Computed properties of Ti2Pt2S3Se5 (Pm)

The starting structure is that of PtSe2 (P-3m1), with 3/8 of the Se replaced by S and 1/2 of the Pt replaced by Ti in one ordered arrangement.

Method
VASP relaxed the cell in r2SCAN+rVV10, with PBE PAW potentials (S, Ti_sv, Se, Pt), a 450 eV cutoff, Gaussian smearing of 0.1 eV. That geometry also served for the hybrid HSE06 (VASP). A copy was also relaxed with rev-vdW-DF2 (VASP).

Computing times, on virtual CPUs of a shared Intel Xeon server
Method | k-points | One run
r2SCAN+rVV10 (VASP) | 5×9×3 | 4 min on 4 CPUs
rev-vdW-DF2 (VASP) | 5×9×3 | 3.2 min on 2 CPUs
TM (VASP) | 5×9×3 | 6.7 min on 2 CPUs
SCAN (VASP) | 5×9×3 | 8.5 min on 2 CPUs
HSE06 (VASP) | 3×5×2 | 6.5 min on 16 CPUs
One run is the wall time to compute the 12-atom cell from scratch, at fixed geometry with those k-points, plus any analysis of its bands, orbitals and charges, which differs between methods.

Spin-orbit coupling is left out of the properties listed below, though the crystal holds Pt. The formation energy's elemental references include the S8 molecule. Optical values are for the mean permittivity over polarisations, from direct transitions, broadened by 0.1 eV or more, and lack excitons, local fields and phonons. They have a k-mesh of their own (8×12×4), which can leave them a few per cent off. The onset of absorption is not the band gap. In tests on known crystals, it was typically 23% too low in PBEsol and 8% too low in r2SCAN.

Properties
Band gap (eV): r2SCAN+rVV10 gives 0.06, HSE06 gives 0.43, rev-vdW-DF2 gives 0.00
Formation energy (eV/atom): r2SCAN+rVV10 gives −0.917, rev-vdW-DF2 gives −0.811
Volume per atom (Å³): r2SCAN+rVV10 gives 21.07, rev-vdW-DF2 gives 20.55
Onset of strong absorption (10 per μm), in eV: r2SCAN+rVV10 gives 1.19

LDA in the program GPAW disagrees on the volume per atom, giving 18.99 Å³. The tight-binding model GFN1-xTB has no result, as it relaxes the crystal to another structure.

Structure
The crystal is monoclinic (Pm). Its primitive cell in extended XYZ format, in Å:
12
Lattice="6.198 0 -0.0016 0 3.5802 0 -0.0027 0 11.3936" pbc="T T T"
S 4.129 0 1.415
S 5.154 1.79 4.35
S 2.072 0 4.36
Ti 6.171 0 0.104
Ti 3.126 1.79 0.113
Se 4.136 0 6.959
Se 5.173 1.79 9.957
Se 1.025 1.79 6.954
Se 2.055 0 9.976
Se 1.039 1.79 1.594
Pt 6.195 0 5.581
Pt 3.097 1.79 5.595